Relaxed structures: BiTaO4

In BiTaO4, one Bi atom in 4 (site 1 of 2) was replaced by Cr, Ga or Nb. All runs used one cell of 24 atoms, in which the atoms and the lattice relaxed.

Cr substituting for Bi (site 1 of 2) in BiTaO4 (P-1), 1 in 4, spin-polarized, relaxed in HSE06:
24
Lattice="5.4093 0.0329 -0.0635 -0.3922 7.5475 0.0591 -0.1015 -1.5966 7.5054" pbc="T T T"
O 1.694 4.935 0.502
O 5.301 1.138 0.938
Bi 3.651 6.432 1.036
O 2.63 0.566 1.401
Ta 3.722 2.327 1.363
O 4.693 3.97 1.643
O 1.989 2.812 2.228
Ta 1.025 4.677 2.42
O 0.084 6.443 2.494
Cr 1.088 0.849 2.575
O 2.62 5.647 2.819
O 4.609 1.668 3.261
O 0.757 4.218 4.223
O 2.184 0.615 4.255
Bi 3.797 5.147 4.711
Ta 3.784 1.301 4.951
O 4.745 -0.364 5.175
O 2.893 3.002 5.425
O 0.065 2.109 5.932
Ta 1.169 3.58 6.162
O 2.283 5.406 6.218
Bi 1.141 -0.528 6.602
O -0.192 4.94 6.621
O 3.257 0.917 7.054

Cr substituting for Bi (site 1 of 2) in BiTaO4 (P-1), 1 in 4, spin-polarized, relaxed in PBEsol:
24
Lattice="5.3965 0.0262 -0.0683 -0.4006 7.5254 0.0665 -0.1065 -1.5844 7.4589" pbc="T T T"
O 1.723 4.882 0.518
O 5.263 1.135 0.92
Bi 3.646 6.43 0.978
O 2.572 0.581 1.364
Ta 3.691 2.335 1.374
O 4.649 3.997 1.619
O 1.958 2.799 2.241
Ta 1.015 4.691 2.407
O 0.084 6.453 2.487
Cr 1.062 0.863 2.56
O 2.597 5.66 2.833
O 4.592 1.681 3.222
O 2.158 0.613 4.209
O 0.731 4.193 4.219
Bi 3.805 5.099 4.655
Ta 3.772 1.274 4.925
O 4.74 -0.38 5.123
O 2.897 2.997 5.386
O 0.077 2.056 5.915
Ta 1.164 3.555 6.13
O 2.288 5.38 6.214
Bi 1.171 -0.499 6.567
O -0.203 4.893 6.629
O 3.222 0.916 6.99

Cr substituting for Bi (site 1 of 2) in BiTaO4 (P-1), 1 in 4, spin-polarized, relaxed in r2SCAN:
24
Lattice="5.417 0.0307 -0.0624 -0.396 7.5444 0.0507 -0.0996 -1.6041 7.5003" pbc="T T T"
O 1.707 4.918 0.503
O 5.298 1.136 0.933
Bi 3.66 6.436 1.001
O 2.618 0.567 1.389
Ta 3.721 2.332 1.364
O 4.691 3.979 1.636
O 1.987 2.81 2.235
Ta 1.028 4.684 2.416
O 0.081 6.447 2.491
Cr 1.083 0.849 2.576
O 2.617 5.66 2.822
O 4.611 1.676 3.256
O 0.757 4.204 4.223
O 2.178 0.599 4.254
Bi 3.808 5.122 4.681
Ta 3.79 1.283 4.946
O 4.757 -0.38 5.156
O 2.903 2.991 5.42
O 0.072 2.079 5.934
Ta 1.17 3.563 6.156
O 2.297 5.395 6.217
Bi 1.159 -0.521 6.59
O -0.192 4.918 6.623
O 3.255 0.907 7.04

Cr substituting for Bi (site 1 of 2) in BiTaO4 (P-1), 1 in 4, spin-polarized, relaxed in r2SCAN+rVV10:
24
Lattice="5.4043 0.0271 -0.0624 -0.3999 7.5096 0.0498 -0.0988 -1.5972 7.4601" pbc="T T T"
O 1.718 4.882 0.506
O 5.278 1.13 0.922
Bi 3.652 6.408 0.974
O 2.602 0.564 1.374
Ta 3.707 2.322 1.363
O 4.667 3.977 1.619
O 1.975 2.794 2.236
Ta 1.022 4.673 2.398
O 0.07 6.424 2.484
Cr 1.073 0.852 2.566
O 2.598 5.657 2.819
O 4.598 1.679 3.236
O 2.163 0.585 4.241
O 0.752 4.172 4.204
Bi 3.801 5.082 4.635
Ta 3.78 1.266 4.927
O 4.753 -0.393 5.113
O 2.904 2.976 5.395
O 0.081 2.042 5.917
Ta 1.164 3.541 6.12
O 2.296 5.369 6.182
Bi 1.165 -0.508 6.546
O -0.194 4.884 6.599
O 3.241 0.896 6.993

Ga substituting for Bi (site 1 of 2) in BiTaO4 (P-1), 1 in 4, relaxed in HSE06:
24
Lattice="5.534 -0.0284 -0.1637 -0.4872 7.7178 0.0375 -0.22 -1.6605 7.4867" pbc="T T T"
O 1.562 5.302 0.408
Bi 3.649 6.605 0.979
O 2.662 0.525 1.387
O 5.36 0.945 1.375
Ta 3.856 2.266 1.382
O 4.892 3.862 1.373
O 2.163 3.107 1.863
Ta 1.047 4.601 2.242
O -0.091 6.314 2.538
Ga 1.282 0.228 2.627
O 2.531 5.856 2.7
O 4.054 2.043 3.357
O 0.759 4.151 4.061
O 2.01 0.447 4.379
Bi 3.744 5.32 4.53
O 4.755 -0.331 4.832
Ta 3.755 1.367 5.043
O 2.73 2.96 5.604
O -0.136 2.221 5.925
Ta 1.011 3.727 6.023
O 2.149 5.577 5.972
Bi 1.219 -0.52 6.35
O -0.331 5.157 6.424
O 3.291 0.616 6.954

Ga substituting for Bi (site 1 of 2) in BiTaO4 (P-1), 1 in 4, relaxed in PBEsol:
24
Lattice="5.4709 0.0049 -0.1464 -0.4358 7.6799 0.0278 -0.2054 -1.6621 7.4408" pbc="T T T"
O 1.67 5.163 0.417
Bi 3.652 6.527 0.865
O 2.634 0.563 1.279
O -0.082 1.039 1.286
Ta 3.839 2.328 1.367
O 4.804 3.981 1.37
O 2.146 3.062 2.016
Ta 1.058 4.627 2.269
O -0.06 6.358 2.484
Ga 1.266 0.31 2.564
O 2.512 5.859 2.73
O 4.222 1.937 3.271
O 0.664 4.191 4.089
O 2.03 0.547 4.261
Bi 3.753 5.259 4.518
O 4.728 -0.358 4.917
Ta 3.706 1.311 4.964
O 2.784 3.022 5.446
O -0.085 2.15 5.897
Ta 1.038 3.65 5.992
O 2.167 5.518 6.024
Bi 1.147 -0.564 6.546
O -0.317 5.048 6.528
O 3.209 0.739 6.914

Ga substituting for Bi (site 1 of 2) in BiTaO4 (P-1), 1 in 4, relaxed in r2SCAN:
24
Lattice="5.5149 -0.0135 -0.1534 -0.4652 7.6914 0.0263 -0.21 -1.6657 7.4794" pbc="T T T"
O 1.604 5.25 0.413
Bi 3.662 6.547 0.935
O 5.391 0.992 1.302
O 2.669 0.525 1.363
Ta 3.861 2.275 1.371
O 4.852 3.913 1.367
O 2.148 3.068 1.912
Ta 1.049 4.589 2.253
O -0.075 6.32 2.526
Ga 1.284 0.258 2.609
O 2.528 5.835 2.714
O 4.12 2.03 3.338
O 0.726 4.14 4.073
O 2.02 0.483 4.348
Bi 3.755 5.276 4.518
O 4.759 -0.341 4.847
Ta 3.745 1.347 5.016
O 2.764 2.983 5.569
O -0.106 2.177 5.93
Ta 1.021 3.691 6.022
O 2.155 5.557 5.977
Bi 1.191 -0.524 6.41
O -0.325 5.109 6.471
O 3.276 0.645 6.944

Ga substituting for Bi (site 1 of 2) in BiTaO4 (P-1), 1 in 4, relaxed in r2SCAN+rVV10:
24
Lattice="5.473 0.0115 -0.1462 -0.4273 7.6396 0.0111 -0.2072 -1.67 7.4422" pbc="T T T"
O 1.662 5.155 0.41
Bi 3.659 6.47 0.871
O 2.654 0.541 1.299
O -0.069 1.039 1.305
Ta 3.844 2.303 1.353
O 4.8 3.966 1.365
O 2.139 3.031 1.988
Ta 1.055 4.593 2.257
O -0.048 6.327 2.481
Ga 1.266 0.319 2.561
O 2.526 5.82 2.713
O 4.224 1.954 3.281
O 0.697 4.143 4.073
O 2.024 0.542 4.26
Bi 3.744 5.219 4.499
O 4.73 -0.368 4.885
Ta 3.708 1.304 4.953
O 2.79 2.991 5.481
O -0.078 2.12 5.902
Ta 1.034 3.623 5.986
O 2.167 5.502 5.986
Bi 1.135 -0.559 6.516
O -0.308 5.027 6.497
O 3.234 0.7 6.908

Nb substituting for Bi (site 1 of 2) in BiTaO4 (P-1), 1 in 4, spin-polarized, relaxed in HSE06:
24
Lattice="5.4344 0.0314 0.0263 -0.3951 7.7267 0.0825 0.0217 -1.6033 7.4581" pbc="T T T"
O 1.665 5.139 0.464
Bi 3.619 6.671 1.02
O 5.193 0.932 1.129
O 2.56 0.593 1.472
Ta 3.803 2.321 1.547
O 4.843 3.907 1.631
O 2.134 3.001 2.24
Ta 1.097 4.702 2.325
O -0.037 6.353 2.515
O 2.591 5.817 2.831
Nb 0.939 0.587 2.952
O 4.57 1.832 3.372
O 0.757 4.298 4.179
O 2.365 0.544 4.57
Bi 3.989 5.504 4.618
O 5.146 -0.174 4.903
Ta 3.908 1.438 5.205
O 2.984 3.146 5.408
O 0.16 2.286 5.944
Ta 1.244 3.792 6.057
O 2.41 5.647 6.178
O -0.083 5.191 6.529
Bi 1.372 -0.523 6.645
O 3.503 0.855 7.071

Nb substituting for Bi (site 1 of 2) in BiTaO4 (P-1), 1 in 4, spin-polarized, relaxed in PBEsol:
24
Lattice="5.3907 0.0124 0.0173 -0.4186 7.6511 0.1208 0.0145 -1.5508 7.4387" pbc="T T T"
O 1.705 5 0.508
Bi 3.566 6.553 0.998
O 5.13 0.975 1.107
O 2.453 0.563 1.419
Ta 3.698 2.329 1.567
O 4.68 3.973 1.64
O 1.971 2.854 2.313
Ta 1.042 4.668 2.349
O 0.031 6.389 2.55
Nb 0.92 0.658 2.927
O 2.581 5.71 2.875
O 4.577 1.856 3.324
O 0.713 4.264 4.227
O 2.325 0.647 4.385
Bi 3.946 5.394 4.643
O 5.127 -0.158 4.832
Ta 3.89 1.398 5.192
O 3.002 3.17 5.392
O 0.18 2.227 5.965
Ta 1.252 3.748 6.071
O 2.401 5.604 6.258
O -0.097 5.123 6.62
Bi 1.337 -0.483 6.703
O 3.408 0.888 7.056

Nb substituting for Bi (site 1 of 2) in BiTaO4 (P-1), 1 in 4, spin-polarized, relaxed in r2SCAN:
24
Lattice="5.4377 0.0284 0.0226 -0.3995 7.6958 0.0928 0.0174 -1.5873 7.4585" pbc="T T T"
O 1.694 5.075 0.477
Bi 3.624 6.621 0.997
O 5.181 0.949 1.113
O 2.536 0.575 1.436
Ta 3.781 2.329 1.556
O 4.804 3.933 1.622
O 2.083 2.934 2.274
Ta 1.083 4.69 2.335
O -0.009 6.355 2.519
O 2.598 5.775 2.845
Nb 0.944 0.624 2.941
O 4.577 1.855 3.36
O 0.747 4.277 4.197
O 2.368 0.576 4.52
Bi 3.983 5.464 4.626
O 5.15 -0.167 4.893
Ta 3.915 1.425 5.204
O 3.006 3.162 5.41
O 0.174 2.257 5.962
Ta 1.253 3.768 6.068
O 2.418 5.634 6.206
O -0.079 5.159 6.572
Bi 1.363 -0.502 6.681
O 3.473 0.875 7.072

Nb substituting for Bi (site 1 of 2) in BiTaO4 (P-1), 1 in 4, spin-polarized, relaxed in r2SCAN+rVV10:
24
Lattice="5.4166 0.025 0.0296 -0.4025 7.6155 0.1298 0.0276 -1.5342 7.4453" pbc="T T T"
O 1.71 4.988 0.514
Bi 3.629 6.531 1.045
O 5.17 0.98 1.122
O 2.563 0.553 1.475
Ta 3.744 2.304 1.543
O 4.745 3.935 1.63
O 2.021 2.844 2.319
Ta 1.059 4.632 2.367
O 0 6.313 2.549
Nb 0.965 0.681 2.919
O 2.587 5.687 2.878
O 4.562 1.894 3.373
O 0.721 4.223 4.228
O 2.375 0.573 4.548
Bi 3.966 5.413 4.651
O 5.166 -0.134 4.887
Ta 3.932 1.458 5.189
O 3.017 3.181 5.416
O 0.202 2.221 6.01
Ta 1.254 3.767 6.107
O 2.399 5.611 6.223
Bi 1.364 -0.409 6.601
O -0.087 5.121 6.597
O 3.437 0.911 7.066
